Relaxed structures: VPt3

In VPt3, a fraction x of the Pt atoms was replaced by Pd. Every composition used one cell of 8 atoms with 6 of these sites, and the atoms and the lattice relaxed.

VPd2Pt (P4/mmm), spin-polarized, relaxed in PBEsol:
{"group": "P4/mmm", "cell": {"a": 3.828, "c": 3.885}, "sites": [["Pd", "2e", 0, 0.5, 0.5], ["Pt", "1c", 0.5, 0.5, 0], ["V", "1a", 0, 0, 0]]}

VPd2Pt (P4/mmm), spin-polarized, relaxed in HSE06:
{"group": "P4/mmm", "cell": {"a": 3.868, "c": 3.927}, "sites": [["Pd", "2e", 0, 0.5, 0.5], ["Pt", "1c", 0.5, 0.5, 0], ["V", "1a", 0, 0, 0]]}
